Relaxed structures: NaRuO3

In NaRuO3, every Ru atom was replaced by Fe or Os. Each began in the structure of NaRuO3, and the atoms and the lattice relaxed within its symmetry.

NaRuO3 (R-3c), spin-polarized, relaxed in PBEsol:
{"group": "R-3c", "cell": {"a": 5.333, "c": 12.985}, "sites": [["Na", "6a", 0, 0, 0.25], ["O", "18e", 0, 0.4251, 0.75], ["Ru", "6b", 0, 0, 0]]}

NaRuO3 (R-3c), spin-polarized, relaxed in r2SCAN:
{"group": "R-3c", "cell": {"a": 5.352, "c": 13.007}, "sites": [["Na", "6a", 0, 0, 0.25], ["O", "18e", 0, 0.4239, 0.75], ["Ru", "6b", 0, 0, 0]]}

NaRuO3 (R-3c), spin-polarized, relaxed in HSE06:
{"group": "R-3c", "cell": {"a": 5.328, "c": 13.007}, "sites": [["Na", "6a", 0, 0, 0.25], ["O", "18e", 0, 0.4303, 0.75], ["Ru", "6b", 0, 0, 0]]}

NaFeO3 (R-3c), spin-polarized, not the ground state, relaxed in r2SCAN:
{"group": "R-3c", "cell": {"a": 5.156, "c": 12.385}, "sites": [["Fe", "6b", 0, 0, 0], ["Na", "6a", 0, 0, 0.25], ["O", "18e", 0, 0.429, 0.75]]}

NaFeO3 (R-3c), spin-polarized, not the ground state, relaxed in HSE06:
{"group": "R-3c", "cell": {"a": 5.142, "c": 12.38}, "sites": [["Fe", "6b", 0, 0, 0], ["Na", "6a", 0, 0, 0.25], ["O", "18e", 0, 0.4301, 0.75]]}

NaOsO3 (R-3c), spin-polarized, relaxed in PBEsol:
{"group": "R-3c", "cell": {"a": 5.361, "c": 13.06}, "sites": [["Na", "6a", 0, 0, 0.25], ["O", "18e", 0, 0.4277, 0.75], ["Os", "6b", 0, 0, 0]]}

NaOsO3 (R-3c), spin-polarized, relaxed in r2SCAN:
{"group": "R-3c", "cell": {"a": 5.376, "c": 13.076}, "sites": [["Na", "6a", 0, 0, 0.25], ["O", "18e", 0, 0.4257, 0.75], ["Os", "6b", 0, 0, 0]]}

NaOsO3 (R-3c), spin-polarized, relaxed in HSE06:
{"group": "R-3c", "cell": {"a": 5.363, "c": 13.105}, "sites": [["Na", "6a", 0, 0, 0.25], ["O", "18e", 0, 0.4312, 0.75], ["Os", "6b", 0, 0, 0]]}

NaFeO3 (R-3c), held on the lattice of NaRuO3, spin-polarized, relaxed in PBEsol:
{"group": "R-3c", "cell": {"a": 5.333, "c": 12.985}, "sites": [["Fe", "6b", 0, 0, 0], ["Na", "6a", 0, 0, 0.25], ["O", "18e", 0, 0.4405, 0.75]]}
